Relaxed structures: Sc2InGaO6

The Ga and Sc atoms of Sc2InGaO6 were arranged in different patterns on the sites that they share. All patterns used one cell of 20 atoms with 6 of these sites, and the atoms and the lattice relaxed.

Sc2InGaO6 (R-3), R-3 order with 67% unlike pairs, relaxed in r2SCAN (VASP):
{"group": "R-3", "cell": {"a": 5.295, "c": 14.994}, "sites": [["Ga", "3a", 0, 0, 0], ["In", "3b", 0, 0, 0.5], ["O", "18f", 0.0108, 0.3767, 0.2634], ["Sc", "6c", 0, 0, 0.3]]}

Sc2InGaO6 (R-3), R-3 order with 67% unlike pairs, relaxed in PBEsol (VASP):
{"group": "R-3", "cell": {"a": 5.281, "c": 14.998}, "sites": [["Ga", "3a", 0, 0, 0], ["In", "3b", 0, 0, 0.5], ["O", "18f", 0.0118, 0.3764, 0.2636], ["Sc", "6c", 0, 0, 0.3005]]}

Sc2InGaO6 (R3), R3 order with 67% unlike pairs, relaxed in r2SCAN (VASP):
{"group": "R3", "cell": {"a": 5.306, "c": 30.171}, "sites": [["Ga", "3a", 0, 0, 0.847], ["Ga", "3a", 0, 0, 0.9996], ["In", "3a", 0, 0, 0.2503], ["In", "3a", 0, 0, 0.7495], ["O", "9b", 0.0103, 0.3759, 0.3682], ["O", "9b", 0.0279, 0.3539, 0.8688], ["O", "9b", 0.0428, 0.697, 0.9653], ["O", "9b", 0.0433, 0.6886, 0.4647], ["Sc", "3a", 0, 0, 0.1502], ["Sc", "3a", 0, 0, 0.3496], ["Sc", "3a", 0, 0, 0.5022], ["Sc", "3a", 0, 0, 0.6507]]}

Sc2InGaO6 (R3), R3 order with 67% unlike pairs, relaxed in PBEsol (VASP):
{"group": "R3", "cell": {"a": 5.29, "c": 30.162}, "sites": [["Ga", "3a", 0, 0, 0.847], ["Ga", "3a", 0, 0, 0.9996], ["In", "3a", 0, 0, 0.2503], ["In", "3a", 0, 0, 0.7495], ["O", "9b", 0.0113, 0.3757, 0.3681], ["O", "9b", 0.0277, 0.3551, 0.8687], ["O", "9b", 0.0422, 0.6888, 0.4647], ["O", "9b", 0.0426, 0.6958, 0.9655], ["Sc", "3a", 0, 0, 0.1503], ["Sc", "3a", 0, 0, 0.3495], ["Sc", "3a", 0, 0, 0.5021], ["Sc", "3a", 0, 0, 0.6509]]}

Sc2InGaO6 (R3), R3 order with 33% unlike pairs, relaxed in r2SCAN (VASP):
{"group": "R3", "cell": {"a": 5.31, "c": 30.149}, "sites": [["Ga", "3a", 0, 0, 0.0012], ["Ga", "3a", 0, 0, 0.3472], ["In", "3a", 0, 0, 0.2509], ["In", "3a", 0, 0, 0.7487], ["O", "9b", 0.008, 0.3211, 0.7012], ["O", "9b", 0.019, 0.3126, 0.2028], ["O", "9b", 0.0401, 0.6829, 0.464], ["O", "9b", 0.0444, 0.699, 0.9661], ["Sc", "3a", 0, 0, 0.1511], ["Sc", "3a", 0, 0, 0.4993], ["Sc", "3a", 0, 0, 0.6502], ["Sc", "3a", 0, 0, 0.8491]]}

Sc2InGaO6 (R3), R3 order with 33% unlike pairs, relaxed in PBEsol (VASP):
{"group": "R3", "cell": {"a": 5.295, "c": 30.131}, "sites": [["Ga", "3a", 0, 0, 0.6528], ["Ga", "3a", 0, 0, 0.999], ["In", "3a", 0, 0, 0.2511], ["In", "3a", 0, 0, 0.7492], ["O", "9b", 0.0121, 0.6354, 0.3674], ["O", "9b", 0.0163, 0.7066, 0.2024], ["O", "9b", 0.0212, 0.3463, 0.9655], ["O", "9b", 0.0396, 0.354, 0.464], ["Sc", "3a", 0, 0, 0.1511], ["Sc", "3a", 0, 0, 0.3497], ["Sc", "3a", 0, 0, 0.5006], ["Sc", "3a", 0, 0, 0.8487]]}

Sc2InGaO6 (R-3), R-3 order with 33% unlike pairs, relaxed in r2SCAN (VASP):
{"group": "R-3", "cell": {"a": 5.322, "c": 30.283}, "sites": [["Ga", "6c", 0, 0, 0.3474], ["In", "6c", 0, 0, 0.2507], ["O", "18f", 0.0048, 0.3113, 0.2987], ["O", "18f", 0.0164, 0.7058, 0.2026], ["Sc", "3a", 0, 0, 0], ["Sc", "3b", 0, 0, 0.5], ["Sc", "6c", 0, 0, 0.1515]]}

Sc2InGaO6 (R-3), R-3 order with 33% unlike pairs, relaxed in PBEsol (VASP):
{"group": "R-3", "cell": {"a": 5.304, "c": 30.264}, "sites": [["Ga", "6c", 0, 0, 0.3473], ["In", "6c", 0, 0, 0.2506], ["O", "18f", 0.0033, 0.6925, 0.2986], ["O", "18f", 0.0166, 0.3108, 0.2023], ["Sc", "3a", 0, 0, 0], ["Sc", "3b", 0, 0, 0.5], ["Sc", "6c", 0, 0, 0.1516]]}
